CoPtBr6 (R-3)

This crystal was modelled from CoPtF6 (R-3) by replacing F by Br.

Method
Our DFT code relaxed the cell in r2SCAN, with our DFT code's soft PAW datasets, plane waves to 500 eV, Gaussian smearing of 0.1 eV. A copy was also relaxed with the hybrid HSE06 (our DFT code).

Computing times, on virtual CPUs of a shared AMD EPYC server
Method | k-points | One run
r2SCAN (our DFT code) | 5×5×5 | 1.7 min on 1 CPU
r2SCAN (VASP) | 5×5×5 | not given
revTPSS (VASP) | 5×5×5 | not given
mTASK (VASP) | 5×5×5 | not given
M05 (VASP) | 3×3×3 | not given
HSE06 (our DFT code) | 5×5×5 | 94 s on 6 CPUs
One run is the wall time to compute the 8-atom cell from scratch, at fixed geometry with those k-points, plus any analysis of its bands, orbitals and charges, which differs between methods.

Spin-orbit coupling is left out of the properties listed below, though the crystal holds Pt. The formation energy's elemental references include the Br2 molecule. Bulk CoPtBr6 was computed with parallel spins. At its relaxed geometry under PBEsol, the lower of two antiparallel starts ends within 15 meV per magnetic atom, so the true order is left open.

Properties
Band gap (eV): r2SCAN gives 0.98, HSE06 gives 1.94
Formation energy (eV/atom): r2SCAN gives −0.519, HSE06 gives −0.544
Spin moment per atom (μB): r2SCAN gives 0.38, HSE06 gives 0.38
Volume per atom (Å³): r2SCAN gives 25.25, HSE06 gives 25.66

In r2SCAN the valence edge is mainly Br p and Co d; the conduction edge is mainly Co d, Br p and Pt d. Local-orbital PBEsol in the program SIESTA disagrees on the band gap, giving 0.00 eV. PBEsol+SOC in the program VASP disagrees on the band gap, giving 0.00 eV. PBEsol+DMFT in the program w2dynamics has no result, as its Monte Carlo chains stayed in different states.

Stability
At 0 K, PBEsol in our DFT code finds no imaginary vibration at the zone centre.

Structure
The crystal is trigonal (R-3). Its primitive cell in JSON:
{"lattice_angstrom": [[3.1887, 1.841, 5.7345], [-3.1887, 1.841, 5.7345], [0.0, -3.682, 5.7345]], "species": ["Br", "Br", "Br", "Br", "Br", "Br", "Co", "Pt"], "fractional": [[0.0958, 0.4122, 0.7429], [0.9042, 0.5878, 0.2571], [0.4122, 0.7429, 0.0958], [0.5878, 0.2571, 0.9042], [0.7429, 0.0958, 0.4122], [0.2571, 0.9042, 0.5878], [0.0, 0.0, 0.0], [0.5, 0.5, 0.5]]}